Relaxed structures: Sn3Ge2SiN8

One point defect at a time was put into Sn3Ge2SiN8: N vacancy (site 3 of 4); N vacancy (site 4 of 4); Ge vacancy (6-fold site). The perfect cell has 56 atoms. Its lattice was held, and the atoms relaxed.

A neutral N vacancy (site 3 of 4) in Sn3Ge2SiN8 (R3m), 56-atom cell, spin-polarized, relaxed in r2SCAN:
55
Lattice="0 6.9977 4.9394 -6.0602 -3.4988 4.9394 6.0602 -3.4988 4.9394" pbc="T T T"
Ge 0 0.054 1.845
N -1.454 -0.802 3.011
N 1.454 -0.802 3.011
N 0 1.674 3.034
Sn 0 -1.725 4.26
Sn -1.519 0.89 4.328
Sn 1.519 0.89 4.328
N 0 0.014 5.512
N -4.555 -2.614 5.598
N 4.555 -2.614 5.598
N -1.536 -2.529 5.608
N 1.536 -2.529 5.608
N -3.025 0.013 5.628
N 3.025 0.013 5.628
N -1.527 2.629 5.614
N 1.527 2.629 5.614
N 0 5.261 5.595
Si -3.044 -1.719 6.209
Si 3.044 -1.719 6.209
Si 0 3.519 6.175
Ge 0 -3.283 6.757
Ge -3 1.751 6.831
Ge 3 1.751 6.831
Ge 0 0.019 7.378
N -1.422 -4.345 7.912
N 1.422 -4.345 7.912
N 0 3.558 7.926
N 0 -1.803 8.005
N -3.023 -1.749 7.999
N 3.023 -1.749 7.999
N -4.457 0.903 7.99
N -1.557 0.923 8.01
N 1.557 0.923 8.01
N 4.457 0.903 7.99
N -2.996 3.403 8.013
N 2.996 3.403 8.013
Sn 0 -5.275 9.194
Sn -1.535 -2.672 9.263
Sn 1.535 -2.672 9.263
Sn -3.005 -0.015 9.27
Sn 3.005 -0.015 9.27
Sn -4.518 2.61 9.293
Sn -1.423 2.648 9.322
Sn 1.423 2.648 9.322
Sn 4.518 2.61 9.293
N 0 -3.529 10.442
N -2.961 1.733 10.47
N 2.961 1.733 10.47
N -1.549 -0.972 10.588
N 1.549 -0.972 10.588
Si 0 -0.29 11.204
Ge 0 -3.505 12.32
Ge -3.029 1.733 12.331
Ge 3.029 1.733 12.331
N 0 -0.077 12.947

A neutral N vacancy (site 3 of 4) in Sn3Ge2SiN8 (R3m), 56-atom cell, spin-polarized, relaxed in PBEsol:
55
Lattice="0 7.0006 4.9432 -6.0627 -3.5003 4.9432 6.0627 -3.5003 4.9432" pbc="T T T"
Ge 0 0.051 1.845
N -1.452 -0.804 3.011
N 1.452 -0.804 3.011
N 0 1.675 3.035
Sn 0 -1.732 4.263
Sn -1.518 0.888 4.331
Sn 1.518 0.888 4.331
N 0 0.009 5.517
N -4.558 -2.615 5.605
N 4.558 -2.615 5.605
N -1.535 -2.535 5.616
N 1.535 -2.535 5.616
N -3.026 0.014 5.635
N 3.026 0.014 5.635
N -1.526 2.63 5.62
N 1.526 2.63 5.62
N 0 5.266 5.603
Si -3.048 -1.721 6.211
Si 3.048 -1.721 6.211
Si 0 3.519 6.176
Ge 0 -3.286 6.767
Ge -2.999 1.755 6.834
Ge 2.999 1.755 6.834
Ge 0 0.019 7.386
Ge -3.031 5.233 7.401
Ge 3.031 5.233 7.401
N -1.42 -4.346 7.914
N 1.42 -4.346 7.914
N 0 3.552 7.932
N -3.025 -1.752 8.003
N 0 -1.802 8.015
N 3.025 -1.752 8.003
N -4.46 0.907 7.992
N -1.561 0.923 8.013
N 1.561 0.923 8.013
N 4.46 0.907 7.992
N -2.993 3.403 8.021
N 2.993 3.403 8.021
Sn 0 -5.276 9.202
Sn -1.537 -2.671 9.271
Sn 1.537 -2.671 9.271
Sn -3.011 -0.015 9.274
Sn 3.011 -0.015 9.274
Sn -4.521 2.613 9.299
Sn -1.424 2.642 9.333
Sn 1.424 2.642 9.333
Sn 4.521 2.613 9.299
N 0 -3.529 10.451
N -2.965 1.732 10.479
N 2.965 1.732 10.479
N -1.551 -0.965 10.597
N 1.551 -0.965 10.597
Si 0 -0.279 11.204
Ge 0 -3.503 12.331
N 0 -0.071 12.951

A neutral N vacancy (site 4 of 4) in Sn3Ge2SiN8 (R3m), 56-atom cell, spin-polarized, relaxed in r2SCAN:
{"group": "R3m", "cell": {"a": 12.12, "c": 14.818}, "sites": [["Ge", "3a", 0, 0, 0.1242], ["Ge", "3a", 0, 0, 0.4938], ["Ge", "9b", 0.0021, 0.5011, 0.1272], ["Ge", "9b", 0.0022, 0.5011, 0.4977], ["N", "3a", 0, 0, 0.8729], ["N", "9b", 0.0022, 0.5011, 0.8736], ["N", "9b", 0.0834, 0.1668, 0.0452], ["N", "9b", 0.0882, 0.1764, 0.5407], ["N", "9b", 0.1601, 0.0801, 0.2027], ["N", "9b", 0.1668, 0.3335, 0.7057], ["N", "9b", 0.1682, 0.0841, 0.7131], ["N", "18c", 0, 0.2463, 0.3794], ["N", "18c", 0.0868, 0.4125, 0.5384], ["Si", "3a", 0, 0, 0.7521], ["Si", "9b", 0.1669, 0.3337, 0.0863], ["Sn", "9b", 0.0818, 0.1635, 0.2905], ["Sn", "9b", 0.1664, 0.0832, 0.9581], ["Sn", "18c", 0.0836, 0.4157, 0.2927]]}

A neutral N vacancy (site 4 of 4) in Sn3Ge2SiN8 (R3m), 56-atom cell, spin-polarized, relaxed in PBEsol:
{"group": "R3m", "cell": {"a": 12.125, "c": 14.83}, "sites": [["Ge", "3a", 0, 0, 0.1244], ["Ge", "3a", 0, 0, 0.4919], ["Ge", "9b", 0.0019, 0.501, 0.1271], ["Ge", "9b", 0.0023, 0.5012, 0.498], ["N", "3a", 0, 0, 0.8728], ["N", "9b", 0.0023, 0.5012, 0.8736], ["N", "9b", 0.0834, 0.1667, 0.0456], ["N", "9b", 0.0882, 0.1763, 0.5402], ["N", "9b", 0.16, 0.08, 0.2029], ["N", "9b", 0.1668, 0.3335, 0.7057], ["N", "9b", 0.1682, 0.0841, 0.7134], ["N", "18c", 0, 0.2463, 0.3796], ["N", "18c", 0.0869, 0.4125, 0.5383], ["Si", "3a", 0, 0, 0.7519], ["Si", "9b", 0.1668, 0.3336, 0.0861], ["Sn", "9b", 0.0819, 0.1639, 0.2906], ["Sn", "9b", 0.1664, 0.0832, 0.9582], ["Sn", "18c", 0.0837, 0.4159, 0.2925]]}

A neutral Ge vacancy (6-fold site) in Sn3Ge2SiN8 (R3m), 56-atom cell, spin-polarized, relaxed in r2SCAN:
{"group": "R3m", "cell": {"a": 12.12, "c": 14.818}, "sites": [["Ge", "3a", 0, 0, 0.4932], ["Ge", "9b", 0.0147, 0.5074, 0.5], ["Ge", "9b", 0.1667, 0.3334, 0.4592], ["N", "3a", 0, 0, 0.3642], ["N", "3a", 0, 0, 0.8791], ["N", "9b", 0.0049, 0.5025, 0.3746], ["N", "9b", 0.0866, 0.1732, 0.537], ["N", "9b", 0.093, 0.186, 0.0405], ["N", "9b", 0.1661, 0.0831, 0.7137], ["N", "9b", 0.1687, 0.3375, 0.2042], ["N", "9b", 0.1804, 0.0902, 0.21], ["N", "18c", 0.0046, 0.2498, 0.3779], ["N", "18c", 0.0922, 0.4128, 0.5396], ["Si", "3a", 0, 0, 0.7564], ["Si", "9b", 0.1702, 0.3404, 0.0826], ["Sn", "9b", 0.084, 0.1679, 0.2831], ["Sn", "9b", 0.165, 0.0825, 0.9703], ["Sn", "18c", 0.0845, 0.4173, 0.2918]]}

A neutral Ge vacancy (6-fold site) in Sn3Ge2SiN8 (R3m), 56-atom cell, spin-polarized, relaxed in PBEsol:
{"group": "R3m", "cell": {"a": 12.125, "c": 14.83}, "sites": [["Ge", "3a", 0, 0, 0.4925], ["Ge", "9b", 0.0016, 0.5008, 0.1258], ["Ge", "9b", 0.0111, 0.5056, 0.5019], ["N", "3a", 0, 0, 0.364], ["N", "3a", 0, 0, 0.8798], ["N", "9b", 0.0054, 0.5027, 0.3752], ["N", "9b", 0.0864, 0.1729, 0.5374], ["N", "9b", 0.0938, 0.1876, 0.0398], ["N", "9b", 0.166, 0.083, 0.7144], ["N", "9b", 0.1695, 0.3391, 0.2037], ["N", "9b", 0.1776, 0.0888, 0.2075], ["N", "18c", 0.0059, 0.2498, 0.3785], ["N", "18c", 0.0922, 0.4126, 0.5401], ["Si", "3a", 0, 0, 0.7563], ["Si", "9b", 0.1716, 0.3432, 0.082], ["Sn", "9b", 0.0833, 0.1667, 0.2797], ["Sn", "9b", 0.1658, 0.0829, 0.9707], ["Sn", "18c", 0.0846, 0.4171, 0.2925]]}
